Relaxed structures: Pb7S5Se2

In Pb7S5Se2, one Pb atom in 21 (site 1 of 4) was replaced by In, Sn or Bi. All runs used one cell of 42 atoms, in which the atoms and the lattice relaxed.

Pb7S5Se2 (C2/m), relaxed in r2SCAN:
{"group": "C2/m", "cell": {"a": 7.385, "b": 4.266, "c": 24.5, "beta": 95.79}, "sites": [["Pb", "2c", 0, 0, 0.5], ["Pb", "4i", 0.0735, 0.5, 0.2202], ["Pb", "4i", 0.1434, 0, 0.9302], ["Pb", "4i", 0.2133, 0.5, 0.64], ["S", "2b", 0, 0.5, 0], ["S", "4i", 0.0699, 0, 0.71], ["S", "4i", 0.1433, 0.5, 0.43], ["Se", "4i", 0.215, 0, 0.145]]}

Pb7S5Se2 (C2/m), relaxed in PBEsol:
{"group": "C2/m", "cell": {"a": 7.292, "b": 4.214, "c": 24.212, "beta": 95.8}, "sites": [["Pb", "2c", 0, 0, 0.5], ["Pb", "4i", 0.0736, 0.5, 0.2205], ["Pb", "4i", 0.1434, 0, 0.9303], ["Pb", "4i", 0.2132, 0.5, 0.6399], ["S", "2b", 0, 0.5, 0], ["S", "4i", 0.0699, 0, 0.7099], ["S", "4i", 0.1434, 0.5, 0.43], ["Se", "4i", 0.2151, 0, 0.145]]}

In substituting for Pb (site 1 of 4) in Pb7S5Se2 (C2/m), 1 in 21, relaxed in r2SCAN:
42
Lattice="0.0026 -7.3905 -0.0005 6.3991 -3.6975 0.0005 2.1349 1.2326 24.1316" pbc="T T T"
S 2.29 -8.534 1.407
S 6.244 -8.535 1.402
S 4.266 -5.109 1.402
Pb 2.156 -6.166 3.175
Pb 6.395 -6.164 3.173
Pb 4.271 -2.444 3.175
S 4.27 -7.39 4.772
S 2.132 -3.693 4.872
S 6.401 -3.7 4.872
Pb 6.425 -8.631 6.565
Pb 4.273 -4.904 6.565
Pb 2.125 -1.237 6.562
S 2.126 -6.153 8.249
S 4.268 -2.476 8.25
S 6.41 -6.155 8.252
Pb 4.271 -7.39 9.959
Pb 2.138 -3.693 9.952
Pb 6.403 -3.695 9.952
Se 6.397 -8.617 11.787
Se 4.272 -4.935 11.787
Se 2.132 -1.233 11.786
Pb 2.134 -6.161 13.608
Pb 6.399 -6.161 13.599
Pb 4.265 -2.465 13.608
S 4.255 -7.399 15.32
S 2.146 -3.704 15.322
S 6.399 -3.683 15.323
Pb 6.399 -8.638 16.991
Pb 4.255 -4.923 16.991
Pb 2.138 -1.23 16.993
Se 2.135 -6.161 18.822
Se 4.265 -2.464 18.823
Se 6.398 -6.162 18.92
Pb 4.269 -7.391 20.643
Pb 2.127 -3.691 20.637
Pb 6.4 -3.706 20.637
S 6.4 -8.441 22.42
S 4.425 -5.021 22.42
S 8.376 -5.02 22.414
Pb 2.14 -6.153 23.97
In 6.405 -6.158 23.973
Pb 4.274 -2.464 23.97

In substituting for Pb (site 1 of 4) in Pb7S5Se2 (C2/m), 1 in 21, relaxed in PBEsol:
42
Lattice="0.0052 -7.3046 -0.0001 6.3234 -3.6568 0.0001 2.1066 1.2163 23.8298" pbc="T T T"
S 2.251 -8.444 1.397
S 6.189 -8.447 1.395
S 4.218 -5.032 1.395
Pb 2.108 -6.085 3.137
Pb 6.335 -6.086 3.132
Pb 4.217 -2.443 3.137
S 4.222 -7.306 4.727
S 2.109 -3.652 4.802
S 6.325 -3.658 4.803
Pb 6.333 -8.527 6.481
Pb 4.22 -4.867 6.481
Pb 2.11 -1.218 6.48
S 2.109 -6.084 8.141
S 6.331 -6.088 8.143
S 4.218 -2.442 8.142
Pb 4.22 -7.307 9.83
Pb 2.111 -3.652 9.825
Pb 6.326 -3.656 9.825
Se 6.327 -8.523 11.637
Se 4.221 -4.874 11.637
Se 2.107 -1.219 11.637
Pb 2.11 -6.091 13.441
Pb 6.323 -6.093 13.436
Pb 4.213 -2.438 13.441
S 4.212 -7.312 15.13
S 2.118 -3.658 15.129
S 6.324 -3.647 15.129
Pb 6.325 -8.527 16.778
Pb 4.216 -4.874 16.778
Pb 2.1 -1.223 16.78
Se 2.113 -6.09 18.589
Se 4.216 -2.436 18.589
Se 6.322 -6.093 18.672
Pb 4.202 -7.318 20.393
Pb 2.118 -3.661 20.386
Pb 6.321 -3.646 20.386
S 6.326 -8.361 22.129
S 4.36 -4.956 22.129
S 1.966 -1.301 22.125
Pb 2.11 -6.088 23.673
In 6.326 -6.091 23.677
Pb 4.216 -2.439 23.673

Sn substituting for Pb (site 1 of 4) in Pb7S5Se2 (C2/m), 1 in 21, relaxed in r2SCAN:
42
Lattice="0.001 -7.3794 -0.0028 6.3902 -3.6905 0.0028 2.1457 1.2388 24.3759" pbc="T T T"
S 6.303 -8.554 1.478
S 4.265 -5.025 1.478
S 2.199 -1.19 1.492
Pb 2.155 -6.15 3.265
Pb 6.414 -6.137 3.264
Pb 4.272 -2.439 3.268
S 4.252 -7.385 4.874
S 2.133 -3.689 4.929
S 6.392 -3.689 4.932
Pb 6.417 -8.61 6.686
Pb 4.274 -4.898 6.686
Pb 2.131 -1.23 6.684
S 2.123 -6.144 8.33
S 6.395 -6.148 8.334
S 4.262 -2.47 8.333
Pb 4.27 -7.374 10.102
Pb 2.138 -3.685 10.098
Pb 6.398 -3.686 10.1
Se 6.388 -8.61 11.878
Se 4.259 -4.923 11.878
Se 2.135 -1.227 11.881
Pb 2.138 -6.146 13.769
Pb 6.399 -6.146 13.771
Pb 4.267 -2.456 13.772
S 4.263 -7.379 15.412
S 2.126 -3.685 15.413
S 6.392 -3.696 15.416
Pb 6.403 -8.6 17.181
Pb 4.275 -4.915 17.181
Pb 2.136 -1.227 17.181
Se 6.388 -6.152 18.934
Se 2.136 -6.148 18.97
Se 4.265 -2.457 18.973
Pb 4.282 -7.368 20.854
Pb 2.147 -3.68 20.851
Pb 6.407 -3.681 20.854
S 6.401 -8.649 22.486
S 4.232 -4.892 22.486
S 2.161 -1.212 22.511
Pb 2.165 -6.13 24.201
Pb 4.294 -2.441 24.204
Sn 6.44 -6.122 24.325

Sn substituting for Pb (site 1 of 4) in Pb7S5Se2 (C2/m), 1 in 21, relaxed in PBEsol:
42
Lattice="0.0028 -7.2886 -0.0013 6.3107 -3.6467 0.0013 2.1101 1.2183 24.0556" pbc="T T T"
S 6.278 -8.486 1.491
S 4.208 -4.901 1.491
S 2.138 -1.195 1.492
Pb 2.102 -6.072 3.187
Pb 6.319 -6.072 3.188
Pb 4.208 -2.436 3.188
S 4.211 -7.289 4.861
S 2.106 -3.644 4.875
S 6.312 -3.646 4.876
Pb 6.315 -8.504 6.561
Pb 4.211 -4.86 6.561
Pb 2.108 -1.213 6.561
S 2.108 -6.073 8.244
S 6.315 -6.074 8.245
S 4.21 -2.429 8.245
Pb 4.214 -7.287 9.929
Pb 2.109 -3.642 9.929
Pb 6.315 -3.644 9.93
Se 6.317 -8.503 11.745
Se 4.212 -4.858 11.745
Se 2.107 -1.213 11.745
Pb 2.11 -6.072 13.563
Pb 6.316 -6.074 13.564
Pb 4.211 -2.429 13.564
S 4.213 -7.288 15.242
S 2.11 -3.642 15.242
S 6.316 -3.643 15.243
Pb 6.318 -8.501 16.928
Pb 4.215 -4.858 16.928
Pb 2.107 -1.214 16.928
Se 2.111 -6.072 18.735
Se 4.212 -2.428 18.736
Se 6.316 -6.074 18.752
Pb 4.208 -7.291 20.562
Pb 2.116 -3.646 20.562
Pb 6.316 -3.636 20.563
S 6.318 -8.463 22.244
S 4.248 -4.877 22.244
S 2.074 -1.232 22.245
Pb 2.112 -6.071 23.899
Sn 6.319 -6.072 23.902
Pb 4.214 -2.427 23.9

Bi substituting for Pb (site 1 of 4) in Pb7S5Se2 (C2/m), 1 in 21, relaxed in r2SCAN:
42
Lattice="-0.0195 -7.3781 -0.0109 6.3994 -3.6722 0.0109 2.2027 1.2717 24.3612" pbc="T T T"
S 6.313 -8.541 1.489
S 4.266 -4.996 1.489
S 2.227 -1.17 1.481
Pb 2.138 -6.143 3.263
Pb 6.382 -6.138 3.278
Pb 4.275 -2.433 3.274
S 4.271 -7.357 4.88
S 2.142 -3.677 4.939
S 6.412 -3.662 4.95
Pb 6.415 -8.593 6.672
Pb 4.272 -4.881 6.672
Pb 2.129 -1.227 6.676
S 2.137 -6.128 8.341
S 6.423 -6.114 8.353
S 4.288 -2.441 8.352
Pb 4.274 -7.355 10.061
Pb 2.149 -3.671 10.061
Pb 6.421 -3.659 10.072
Se 6.414 -8.568 11.897
Se 4.294 -4.895 11.897
Se 2.165 -1.206 11.897
Pb 2.153 -6.123 13.706
Pb 6.426 -6.112 13.716
Pb 4.299 -2.429 13.717
S 4.288 -7.347 15.443
S 2.174 -3.662 15.444
S 6.441 -3.642 15.455
Pb 6.43 -8.58 17.105
Pb 4.291 -4.875 17.105
Pb 2.19 -1.191 17.099
Se 2.171 -6.112 18.972
Se 6.445 -6.102 19.043
Se 4.318 -2.419 18.983
Pb 4.313 -7.332 20.759
Pb 2.175 -3.649 20.761
Pb 6.453 -3.647 20.772
S 6.448 -8.446 22.573
S 4.416 -4.926 22.573
S 2.101 -1.242 22.574
Pb 2.183 -6.109 24.191
Bi 6.454 -6.096 24.196
Pb 4.327 -2.411 24.202

Bi substituting for Pb (site 1 of 4) in Pb7S5Se2 (C2/m), 1 in 21, relaxed in PBEsol:
42
Lattice="-0.0251 -7.2528 -0.0154 6.2936 -3.6046 0.0154 2.1947 1.2671 24.2623" pbc="T T T"
S 6.213 -8.396 1.489
S 4.194 -4.898 1.489
S 2.177 -1.156 1.484
Pb 2.093 -6.028 3.242
Pb 6.294 -6.017 3.26
Pb 4.209 -2.397 3.258
S 4.198 -7.227 4.869
S 2.109 -3.61 4.906
S 6.311 -3.593 4.921
Pb 6.305 -8.431 6.639
Pb 4.209 -4.801 6.639
Pb 2.112 -1.194 6.643
S 2.11 -6.019 8.298
S 6.317 -6.004 8.312
S 4.226 -2.387 8.314
Pb 4.212 -7.219 10.013
Pb 2.123 -3.6 10.016
Pb 6.327 -3.585 10.032
Se 6.318 -8.414 11.848
Se 4.231 -4.798 11.848
Se 2.141 -1.177 11.848
Pb 2.129 -6.009 13.654
Pb 6.334 -5.994 13.672
Pb 4.244 -2.375 13.669
S 4.233 -7.207 15.383
S 2.146 -3.587 15.381
S 6.35 -3.572 15.397
Pb 6.34 -8.409 17.042
Pb 4.245 -4.781 17.042
Pb 2.166 -1.162 17.036
Se 2.15 -5.996 18.899
Se 4.266 -2.363 18.915
Se 6.356 -5.982 18.953
Pb 4.254 -7.195 20.684
Pb 2.171 -3.578 20.686
Pb 6.37 -3.555 20.701
S 6.36 -8.303 22.472
S 4.347 -4.817 22.472
S 2.104 -1.198 22.476
Pb 2.172 -5.987 24.086
Bi 6.375 -5.97 24.104
Pb 4.284 -2.35 24.102
